Crystal record: ZrMo2NbN4 (Cmmm)

ZrMo2NbN4 was modelled from ZrTi2NbN4 (Cmmm; itself made from TiN by substitution) by replacing Ti by Mo.

We optimised the atoms and lattice with plane-wave PBEsol in GPAW, keeping the symmetry. For comparison we relaxed it with the machine-learned potential PET-MAD-S 1.6.

Computing times, on virtual CPUs of a shared server
Method | k-points | One run
PBEsol (GPAW) | 8×8×13 | 3.2 min on 8 CPUs
PET-MAD-S 1.6 | n/a | under 1 s on 1 CPU
One run is the wall time to compute the 8-atom cell from scratch, at fixed geometry with those k-points, plus any analysis of its bands, orbitals and charges, which differs between methods.

A machine-learned potential finds that this structure, once disturbed, distorts and gains at least 95 meV per atom. The density of states is a broadened average over interpolated bands, and can be 20% or more from the value at the Fermi level itself.

Property | Method and value
Formation energy (eV/atom) | PBEsol gives −0.926, PET-MAD-S 1.6 gives −0.822
Volume per atom (Å³) | PBEsol gives 10.44, PET-MAD-S 1.6 gives 10.79
Density of states at E_F (states/eV per atom) | PBEsol gives 0.59

It has no band gap in PBEsol, and the states at the Fermi level are mainly Mo d.

At 0 K, PET-MAD-S 1.6 finds it unstable, with imaginary vibration at the zone centre (down to 346i cm⁻¹).

The crystal is orthorhombic (Cmmm). Its primitive cell in POSCAR format:
ZrMo2NbN4
1.0
3.0862 -4.3648 0
3.0862 4.3648 0
0 0 3.1005
N Mo Zr Nb
4 2 1 1
Direct
0.2537 0.7462 0
0.7444 0.7444 0.5
0.2556 0.2556 0.5
0.7462 0.2537 0
0.5 0 0.5
0 0.5 0.5
0 0 0
0.5 0.5 0